Relaxed structures: Zr4InC2Se

In Zr4InC2Se, one Zr atom in 16 (site 2 of 2) was replaced by Sn or Hf. All runs used one cell of 32 atoms, in which the atoms and the lattice relaxed.

Zr4InC2Se (P-6m2), relaxed in HSE06:
{"group": "P-6m2", "cell": {"a": 3.403, "c": 13.762}, "sites": [["C", "2i", "2/3", "1/3", 0.2691], ["In", "1a", 0, 0, 0], ["Se", "1d", "1/3", "2/3", 0.5], ["Zr", "2g", 0, 0, 0.3584], ["Zr", "2h", "1/3", "2/3", 0.1818]]}

Sn substituting for Zr (site 2 of 2) in Zr4InC2Se (P-6m2), 1 in 16, relaxed in r2SCAN:
{"group": "P3m1", "cell": {"a": 6.841, "c": 13.827}, "sites": [["C", "1c", "2/3", "1/3", 0.2687], ["C", "1c", "2/3", "1/3", 0.7308], ["C", "3d", 0.1669, 0.3338, 0.7313], ["C", "3d", 0.1702, 0.3405, 0.2731], ["In", "1b", "1/3", "2/3", 0.0018], ["In", "3d", 0.3454, 0.1727, 0.9967], ["Se", "1a", 0, 0, 0.5007], ["Se", "3d", 0.5007, 0.0013, 0.5009], ["Sn", "1a", 0, 0, 0.1679], ["Zr", "1a", 0, 0, 0.8183], ["Zr", "1b", "1/3", "2/3", 0.3605], ["Zr", "1b", "1/3", "2/3", 0.642], ["Zr", "3d", 0.0019, 0.5009, 0.8192], ["Zr", "3d", 0.3306, 0.1653, 0.3578], ["Zr", "3d", 0.3333, 0.1666, 0.6419], ["Zr", "3d", 0.5002, 0.0005, 0.1823]]}

Sn substituting for Zr (site 2 of 2) in Zr4InC2Se (P-6m2), 1 in 16, relaxed in PBEsol:
{"group": "P3m1", "cell": {"a": 6.762, "c": 13.733}, "sites": [["C", "1c", "2/3", "1/3", 0.2681], ["C", "1c", "2/3", "1/3", 0.7318], ["C", "3d", 0.1669, 0.3338, 0.7318], ["C", "3d", 0.1699, 0.3398, 0.2718], ["In", "1b", "1/3", "2/3", 0.0015], ["In", "3d", 0.3434, 0.1717, 0.9967], ["Se", "1a", 0, 0, 0.5006], ["Se", "3d", 0.5006, 0.0013, 0.5008], ["Sn", "1a", 0, 0, 0.1694], ["Zr", "1a", 0, 0, 0.8185], ["Zr", "1b", "1/3", "2/3", 0.3611], ["Zr", "1b", "1/3", "2/3", 0.6413], ["Zr", "3d", 0, 0.5, 0.1823], ["Zr", "3d", 0.0017, 0.5009, 0.8193], ["Zr", "3d", 0.3314, 0.1657, 0.3586], ["Zr", "3d", 0.3334, 0.1667, 0.6412]]}

Sn substituting for Zr (site 2 of 2) in Zr4InC2Se (P-6m2), 1 in 16, relaxed in r2SCAN+SOC:
{"group": "P3m1", "cell": {"a": 6.842, "c": 13.819}, "sites": [["C", "1c", "2/3", "1/3", 0.2686], ["C", "1c", "2/3", "1/3", 0.7308], ["C", "3d", 0.1669, 0.3338, 0.7313], ["C", "3d", 0.1703, 0.3406, 0.273], ["In", "1b", "1/3", "2/3", 0.0018], ["In", "3d", 0.3455, 0.1728, 0.9967], ["Se", "1a", 0, 0, 0.5007], ["Se", "3d", 0.5006, 0.0013, 0.5009], ["Sn", "1a", 0, 0, 0.1678], ["Zr", "1a", 0, 0, 0.8184], ["Zr", "1b", "1/3", "2/3", 0.3604], ["Zr", "1b", "1/3", "2/3", 0.6421], ["Zr", "3d", 0.0018, 0.5009, 0.8193], ["Zr", "3d", 0.3306, 0.1653, 0.3577], ["Zr", "3d", 0.3333, 0.1666, 0.6419], ["Zr", "3d", 0.5002, 0.0005, 0.1822]]}

Sn substituting for Zr (site 2 of 2) in Zr4InC2Se (P-6m2), 1 in 16, relaxed in HSE06:
{"group": "P3m1", "cell": {"a": 6.801, "c": 13.794}, "sites": [["C", "1c", "2/3", "1/3", 0.2687], ["C", "1c", "2/3", "1/3", 0.7308], ["C", "3d", 0.1669, 0.3339, 0.731], ["C", "3d", 0.1698, 0.3395, 0.2727], ["In", "1b", "1/3", "2/3", 0.0018], ["In", "3d", 0.3426, 0.1713, 0.9971], ["Se", "1a", 0, 0, 0.5007], ["Se", "3d", 0.5006, 0.0011, 0.5008], ["Sn", "1a", 0, 0, 0.1702], ["Zr", "1a", 0, 0, 0.8174], ["Zr", "1b", "1/3", "2/3", 0.3607], ["Zr", "1b", "1/3", "2/3", 0.6417], ["Zr", "3d", 0.0018, 0.5009, 0.8185], ["Zr", "3d", 0.3311, 0.1655, 0.3583], ["Zr", "3d", 0.3333, 0.1667, 0.6415], ["Zr", "3d", 0.5002, 0.0004, 0.183]]}

Hf substituting for Zr (site 2 of 2) in Zr4InC2Se (P-6m2), 1 in 16, relaxed in r2SCAN:
{"group": "P3m1", "cell": {"a": 6.838, "c": 13.776}, "sites": [["C", "1c", "2/3", "1/3", 0.2685], ["C", "1c", "2/3", "1/3", 0.7316], ["C", "3d", 0.1653, 0.3307, 0.2678], ["C", "3d", 0.1667, 0.3335, 0.7314], ["Hf", "1a", 0, 0, 0.1822], ["In", "1b", "1/3", "2/3", 0], ["In", "3d", 0.3301, 0.1651, 0.0006], ["Se", "1a", 0, 0, 0.5], ["Se", "3d", 0.0004, 0.5002, 0.4999], ["Zr", "1a", 0, 0, 0.8191], ["Zr", "1b", "1/3", "2/3", 0.3571], ["Zr", "1b", "1/3", "2/3", 0.6422], ["Zr", "3d", 0, 0.5, 0.8197], ["Zr", "3d", 0.3335, 0.1667, 0.6421], ["Zr", "3d", 0.3337, 0.1668, 0.3579], ["Zr", "3d", 0.5002, 0.0004, 0.1804]]}

Hf substituting for Zr (site 2 of 2) in Zr4InC2Se (P-6m2), 1 in 16, relaxed in PBEsol:
{"group": "P3m1", "cell": {"a": 6.763, "c": 13.679}, "sites": [["C", "1c", "2/3", "1/3", 0.268], ["C", "1c", "2/3", "1/3", 0.7321], ["C", "3d", 0.1656, 0.3312, 0.2673], ["C", "3d", 0.1667, 0.3335, 0.732], ["Hf", "1a", 0, 0, 0.1818], ["In", "1b", "1/3", "2/3", 0], ["In", "3d", 0.3308, 0.1654, 0.0005], ["Se", "1a", 0, 0, 0.5], ["Se", "3d", 0.0004, 0.5002, 0.4999], ["Zr", "1a", 0, 0, 0.8193], ["Zr", "1b", "1/3", "2/3", 0.3579], ["Zr", "1b", "1/3", "2/3", 0.6415], ["Zr", "3d", 0, 0.5, 0.8198], ["Zr", "3d", 0.3335, 0.1667, 0.6414], ["Zr", "3d", 0.3336, 0.1668, 0.3586], ["Zr", "3d", 0.5002, 0.0004, 0.1803]]}

Hf substituting for Zr (site 2 of 2) in Zr4InC2Se (P-6m2), 1 in 16, relaxed in r2SCAN+SOC:
{"group": "P3m1", "cell": {"a": 6.838, "c": 13.769}, "sites": [["C", "1c", "2/3", "1/3", 0.2685], ["C", "1c", "2/3", "1/3", 0.7316], ["C", "3d", 0.1653, 0.3306, 0.2677], ["C", "3d", 0.1667, 0.3335, 0.7314], ["Hf", "1a", 0, 0, 0.1822], ["In", "1b", "1/3", "2/3", 0], ["In", "3d", 0.3299, 0.165, 0.0007], ["Se", "1a", 0, 0, 0.5], ["Se", "3d", 0.0004, 0.5002, 0.4999], ["Zr", "1a", 0, 0, 0.8192], ["Zr", "1b", "1/3", "2/3", 0.3571], ["Zr", "1b", "1/3", "2/3", 0.6422], ["Zr", "3d", 0, 0.5, 0.8197], ["Zr", "3d", 0.3335, 0.1667, 0.6421], ["Zr", "3d", 0.3337, 0.1668, 0.3579], ["Zr", "3d", 0.5002, 0.0004, 0.1804]]}

Hf substituting for Zr (site 2 of 2) in Zr4InC2Se (P-6m2), 1 in 16, relaxed in HSE06:
{"group": "P3m1", "cell": {"a": 6.802, "c": 13.753}, "sites": [["C", "1c", "2/3", "1/3", 0.2689], ["C", "1c", "2/3", "1/3", 0.7312], ["C", "3d", 0.1657, 0.3315, 0.2684], ["C", "3d", 0.1667, 0.3334, 0.731], ["Hf", "1a", 0, 0, 0.1826], ["In", "1b", "1/3", "2/3", 0], ["In", "3d", 0.3314, 0.1657, 0.0004], ["Se", "1a", 0, 0, 0.5], ["Se", "3d", 0.0003, 0.5001, 0.4999], ["Zr", "1a", 0, 0, 0.8182], ["Zr", "1b", "1/3", "2/3", 0.3577], ["Zr", "1b", "1/3", "2/3", 0.6418], ["Zr", "3d", 0.0001, 0.5, 0.8186], ["Zr", "3d", 0.3334, 0.1667, 0.6417], ["Zr", "3d", 0.3336, 0.1668, 0.3584], ["Zr", "3d", 0.5002, 0.0004, 0.1815]]}
